Relaxed structures: ScInAlAs3

The amount of C in ScInAlAs3 was varied, by putting it in place of one As atom (next to 3 In and 3 Sc) in cells of 24 and 12 atoms. In each cell the atoms and the lattice relaxed.

ScInAlAs3 (P3m1), relaxed in PBEsol (VASP):
{"group": "P3m1", "cell": {"a": 3.85, "c": 9.475}, "sites": [["Al", "1b", "1/3", "2/3", 0.3281], ["As", "1a", 0, 0, 0.4794], ["As", "1b", "1/3", "2/3", 0.842], ["As", "1c", "2/3", "1/3", 0.178], ["In", "1c", "2/3", "1/3", 0.6641], ["Sc", "1a", 0, 0, 0.0084]]}

C substituting for As (next to 3 In and 3 Sc) in ScInAlAs3 (P3m1), 8.33% C, relaxed in PBEsol (VASP):
24
Lattice="7.6044 -0.0003 0.0072 -3.8025 6.5855 -0.0072 0.0089 -0.0051 9.368" pbc="T T T"
As 5.649 1.049 1.594
As 1.958 1.061 1.58
As 0.012 4.457 1.587
As 3.797 4.39 1.831
Al 0.007 2.188 2.853
Al 3.804 2.128 3.092
Al -1.845 5.515 3.085
Al 1.832 5.524 3.125
As -0.028 0.151 4.517
As -1.767 3.212 4.509
As 1.754 3.237 4.517
As 3.753 0.025 4.589
In 3.808 4.383 5.963
In 1.715 1.202 6.491
In 5.951 1.23 6.537
In 0.007 4.105 6.53
As 3.817 2.319 7.829
As -2.004 5.409 7.822
As 2.02 5.416 7.819
C 0.008 2.188 8.114
Sc 0.007 6.578 9.242
Sc 0.01 0.252 9.275
Sc -1.675 3.159 9.298
Sc 1.685 3.153 9.275

C substituting for As (next to 3 In and 3 Sc) in ScInAlAs3 (P3m1), 16.7% C, relaxed in PBEsol (VASP):
12
Lattice="3.6835 0 0 -1.8417 3.19 0 0 0 19.001" pbc="T T T"
Sc 0 0 0.145
As 1.842 1.063 1.823
Al 0 2.127 3.311
As 0 0 4.844
In 1.842 1.063 6.867
C 0 2.127 8.052
Sc 0 0 9.08
As 1.842 1.063 10.948
Al 0 2.127 12.316
As 0 0 13.918
In 1.842 1.063 15.723
As 0 2.127 17.478
